Monoclinic SnCSi2O8 from first principles

SnCSi2O8 was built from GeSiO4 (C2221; itself made from SiO2 by substitution) by replacing 50% of the Ge by C in an ordered pattern, then replacing Ge by Sn.

How was it computed?
The geometry is from PBE (our DFT code, 420 eV cutoff) under symmetry constraints. Single-point runs followed with the hybrid HSE06@PBE (GPAW). Values from the machine-learned potential MACE-MPA-0 follow a separate relaxation.

Computing times, on virtual CPUs of a shared Intel Xeon (Granite Rapids) server
Method | k-points | One run
PBE (our DFT code) | 6×6×4 | 98 s on 1 CPU
r2SCAN (our DFT code) | 6×6×4 | 73 s on 1 CPU
HSE06@PBE (GPAW) | 3×3×2 | not given
MACE-MPA-0 | n/a | under 1 s on 1 CPU
One run is the wall time to compute the 12-atom cell from scratch, at fixed geometry with those k-points, plus any analysis of its bands, orbitals and charges, which differs between methods.

The formation energy's elemental references include diamond-cubic C.

What does the calculation predict?
Property | Method and value
Band gap (eV) | PBE gives 2.96, HSE06@PBE gives 4.78
Formation energy (eV/atom) | PBE gives −1.881, MACE-MPA-0 gives −2.041
Volume per atom (Å³) | PBE gives 12.75, MACE-MPA-0 gives 12.64
Bulk modulus (GPa) | MACE-MPA-0 gives 33

In PBE the gap is direct; the valence edge is mainly O p; the conduction edge is mainly Sn s and O p.

What is known of its stability?
At 0 K, MACE-MPA-0 finds a vibration that is very soft or unstable.

Where are the atoms?
The crystal is monoclinic (C2). Its primitive cell in extended XYZ format, in Å:
12
Lattice="3.2884 -3.2671 -0.005 3.2884 3.2671 -0.005 -0.0097 0 7.1197" pbc="T T T"
O 3.568 1.928 0.648
O 3.141 -2.017 3.504
O 3.004 1.928 2.901
O 1.782 -0.144 5.874
O 3.431 -2.017 0.046
O 2.2 0.322 1.512
O 4.78 -0.144 4.795
O 4.372 0.322 2.038
Si 5.394 0.002 3.272
Si 1.177 0.002 0.278
C 3.286 1.154 1.775
Sn 3.281 -1.336 5.335